Computed properties of Mn2Pb3Se3Te2 (R-3m)

Mn2Pb3Se3Te2 was built from Sn2Ge3Se3Te2 (R-3m; itself made from GeSe by substitution) by replacing Ge by Pb, then replacing Sn by Mn.

VASP relaxed the cell in r2SCAN, with PBE PAW potentials (Mn_pv, Se, Te, Pb_d), a 500 eV cutoff, Gaussian smearing of 0.1 eV. That geometry also served for the hybrid HSE06 (VASP). A copy was also relaxed with PBEsol (VASP).

Computing times, on virtual CPUs of a shared AMD EPYC server
Method | k-points | One run
r2SCAN (VASP) | 8×8×8 | not given
PBEsol (VASP) | 8×8×8 | not given
HSE06 (VASP) | 4×4×4 | not given
PBEsol+DMFT (w2dynamics) | 10×10×10 | 33 min on 8 CPUs
One run is the wall time to compute the 10-atom cell from scratch, at fixed geometry with those k-points, plus any analysis of its bands, orbitals and charges, which differs between methods. DMFT's k-points and times are for primitive cells, which can have fewer atoms, and one run covers its bands and all the iterations of its loop.

Spin-orbit coupling is left out of the properties listed below, though the crystal holds Pb and Te. The formation energy's elemental references include antiferromagnetic fcc Mn. The density of states is a broadened average over interpolated bands, and can be 20% or more from the value at the Fermi level itself. The spins were started parallel, and another order may lie lower.

data_Mn2Pb3Se3Te2
_symmetry_space_group_name_H-M 'R-3m'
_symmetry_Int_Tables_number 166
_cell_length_a 4.234
_cell_length_b 4.234
_cell_length_c 53.209
_cell_angle_alpha 90
_cell_angle_beta 90
_cell_angle_gamma 120
loop_
_atom_site_label
_atom_site_fract_x
_atom_site_fract_y
_atom_site_fract_z
Pb1 0 0 0.0893
Pb2 0 0 0.5
Se1 0 0 0.3872
Se2 0 0 0
Mn1 0 0 0.3056
Te1 0 0 0.2054

Property | Method and value
Band gap (eV) | r2SCAN gives 0.33, HSE06 gives 0.46, PBEsol gives 0.00
Formation energy (eV/atom) | r2SCAN gives −0.610, PBEsol gives −0.274
Spin moment per atom (μB) | r2SCAN gives 1.00, HSE06 gives 1.00, PBEsol gives 1.00
Volume per atom (Å³) | r2SCAN gives 27.53, PBEsol gives 26.21
Density of states at E_F (states/eV per atom) | PBEsol gives 0.10

In r2SCAN the valence edge is mainly Se p, Te p and Pb s. Dynamical mean-field theory (PBEsol+DMFT in w2dynamics; U = 6 eV and J = 0.76 eV on Mn d; a static U of 3 eV on Se p and 2 eV on Te p) describes the paramagnet at 600 K. Such results depend on U and J, and a gap is typically 0.6 eV off. The paramagnet is an insulator, whose states are 16% Mn d just below the gap and 2% just above. It has a gap of about 0.5 eV and unscreened d moments of up to 4.8 μB.

At 0 K, the machine-learned potential PET-OMat-S finds a vibration that is very soft or unstable.